Crystal record: Pd6NiAl (P4/mmm)

This crystal was derived from Pd6NiGa (Cmmm) by replacing Ga by Al.

r2SCAN: meta-GGA DFT (VASP), gave the structure
PBEsol: plane-wave DFT (VASP), relaxed for itself
PET-OMat-S: machine-learned potential, relaxed for itself
optPBE-vdW: plane-wave DFT (VASP), relaxed for itself

Computing times, on virtual CPUs of a shared Intel Xeon server
Method | k-points | One run
r2SCAN (VASP) | 7×7×10 | not given
r2SCAN (GPAW) | 7×7×10 | 6.7 min on 8 CPUs
PBEsol (VASP) | 7×7×10 | not given
optPBE-vdW (VASP) | 7×7×10 | not given
PET-OMat-S | n/a | under 1 s on 1 CPU
One run is the wall time to compute the 8-atom cell from scratch, at fixed geometry with those k-points, plus any analysis of its bands, orbitals and charges, which differs between methods.

The properties listed below are for a state with no moment on Ni. optPBE-vdW is a nonlocal van der Waals functional whose exchange was fitted to molecular dimers. The density of states is a broadened average over interpolated bands, and can be 20% or more from the value at the Fermi level itself.

data_Pd6NiAl
_symmetry_space_group_name_H-M 'P4/mmm'
_symmetry_Int_Tables_number 123
_cell_length_a 5.443
_cell_length_b 5.443
_cell_length_c 3.84
_cell_angle_alpha 90
_cell_angle_beta 90
_cell_angle_gamma 90
loop_
_atom_site_label
_atom_site_fract_x
_atom_site_fract_y
_atom_site_fract_z
Ni1 0 0 0
Al1 0.5 0.5 0
Pd1 0 0.5 0
Pd2 0.2497 0.2497 0.5

Property | r2SCAN | PBEsol | PET-OMat-S | optPBE-vdW
Formation energy (eV/atom) | −0.282 | −0.301 | −0.296 | −0.284
Volume per atom (Å³) | 14.22 | 13.90 | 14.56 | 14.72
Density of states at E_F (states/eV per atom) | 1.38 | 1.38 | n/a | 1.53

It has no band gap in r2SCAN, and the states at the Fermi level are mainly Pd d and Ni d.

At 0 K, PET-OMat-S finds a vibration that is very soft or unstable.